Relaxed structures: Zr3CN

One point defect at a time was put into Zr3CN: C vacancy; N vacancy. The perfect cell has 30 atoms. Its lattice was held, and the atoms relaxed.

Zr3CN (R3c), relaxed in r2SCAN (VASP):
{"group": "R3c", "cell": {"a": 5.7, "c": 15.969}, "sites": [["C", "6a", 0, 0, 0.3392], ["N", "6a", 0, 0, 0.1611], ["Zr", "18b", 0.0041, 0.326, 0.2499]]}

A neutral C vacancy in Zr3CN (R3c), 30-atom cell, relaxed in r2SCAN (VASP):
29
Lattice="-2.8498 4.9359 0 2.8498 4.9359 0 0 0 -15.9688" pbc="T T T"
N 0 3.291 -15.897
Zr -0.901 4.971 -14.63
Zr 1.845 6.606 -14.63
Zr -0.944 8.167 -14.63
C 0 0 -13.406
N 0 6.581 -13.213
Zr 1.004 4.953 -11.98
Zr -1.912 6.526 -11.98
Zr 0.908 8.265 -11.98
C 0 3.291 -10.738
N 0 0 -10.56
Zr -0.901 1.679 -9.31
Zr 1.846 3.316 -9.31
Zr -0.945 4.877 -9.31
C 0 6.581 -8.066
N 0 3.291 -7.895
Zr 0.861 4.977 -6.671
Zr -1.82 6.638 -6.671
Zr 0.959 8.129 -6.671
N 0 6.581 -5.234
Zr -0.963 4.957 -3.944
Zr 1.888 6.559 -3.944
Zr -0.925 8.227 -3.944
C 0 3.291 -2.763
N 0 0 -2.665
Zr 0.905 1.68 -1.328
Zr -1.848 3.312 -1.328
Zr 0.942 4.88 -1.328
C 0 6.581 -0.091

A neutral C vacancy in Zr3CN (R3c), 30-atom cell, relaxed in PBEsol (Quantum ESPRESSO):
29
Lattice="-2.8261 4.8949 0 2.8261 4.8949 0 0 0 -15.7919" pbc="T T T"
N 0 3.263 -15.722
Zr -0.894 4.928 -14.469
Zr 1.832 6.552 -14.469
Zr -0.938 8.1 -14.469
C 0 0 -13.256
N 0 6.527 -13.069
Zr 0.994 4.913 -11.846
Zr -1.894 6.472 -11.846
Zr 0.9 8.194 -11.846
C 0 3.263 -10.615
N 0 0 -10.442
Zr -0.895 1.662 -9.206
Zr 1.834 3.289 -9.206
Zr -0.939 4.839 -9.206
C 0 6.527 -7.971
N 0 3.263 -7.805
Zr 0.861 4.932 -6.596
Zr -1.811 6.578 -6.596
Zr 0.95 8.069 -6.596
N 0 6.527 -5.177
Zr -0.957 4.918 -3.906
Zr 1.872 6.502 -3.906
Zr -0.915 8.16 -3.906
C 0 3.263 -2.733
N 0 0 -2.628
Zr 0.897 1.663 -1.315
Zr -1.834 3.287 -1.315
Zr 0.937 4.84 -1.315
C 0 6.527 -0.094

A neutral N vacancy in Zr3CN (R3c), 30-atom cell, relaxed in r2SCAN (VASP):
29
Lattice="-2.8498 4.9359 0 2.8498 4.9359 0 0 0 -15.9688" pbc="T T T"
N 0 3.291 -15.877
Zr -0.912 4.972 -14.618
Zr 1.85 6.596 -14.618
Zr -0.937 8.176 -14.618
C 0 0 -13.389
N 0 6.581 -13.217
Zr 1.003 4.958 -11.963
Zr -1.908 6.524 -11.963
Zr 0.904 8.262 -11.963
C 0 3.291 -10.744
N 0 0 -10.555
Zr -0.909 1.683 -9.32
Zr 1.847 3.307 -9.32
Zr -0.938 4.882 -9.32
C 0 6.581 -8.076
N 0 3.291 -7.904
Zr 0.907 4.97 -6.67
Zr -1.849 6.601 -6.67
Zr 0.942 8.173 -6.67
C 0 0 -5.322
N 0 6.581 -5.258
Zr -0.939 4.944 -4.059
Zr 1.888 6.587 -4.059
Zr -0.949 8.213 -4.059
C 0 3.291 -2.764
Zr 0.939 1.728 -1.292
Zr -1.823 3.258 -1.292
Zr 0.883 4.885 -1.292
C 0 6.581 -0.082

A neutral N vacancy in Zr3CN (R3c), 30-atom cell, relaxed in PBEsol (Quantum ESPRESSO):
29
Lattice="-2.8261 4.8949 0 2.8261 4.8949 0 0 0 -15.7919" pbc="T T T"
N 0 3.263 -15.704
Zr -0.905 4.928 -14.457
Zr 1.837 6.542 -14.457
Zr -0.932 8.109 -14.457
C 0 0 -13.241
N 0 6.527 -13.073
Zr 0.993 4.918 -11.831
Zr -1.889 6.471 -11.831
Zr 0.896 8.191 -11.831
C 0 3.263 -10.622
N 0 0 -10.438
Zr -0.901 1.667 -9.216
Zr 1.833 3.281 -9.216
Zr -0.932 4.842 -9.216
C 0 6.527 -7.986
N 0 3.263 -7.815
Zr 0.9 4.927 -6.594
Zr -1.836 6.547 -6.594
Zr 0.935 8.106 -6.594
C 0 0 -5.271
N 0 6.527 -5.205
Zr -0.932 4.903 -4.013
Zr 1.872 6.531 -4.013
Zr -0.94 8.145 -4.013
C 0 3.263 -2.729
Zr 0.928 1.706 -1.278
Zr -1.813 3.239 -1.278
Zr 0.885 4.846 -1.278
C 0 6.527 -0.082
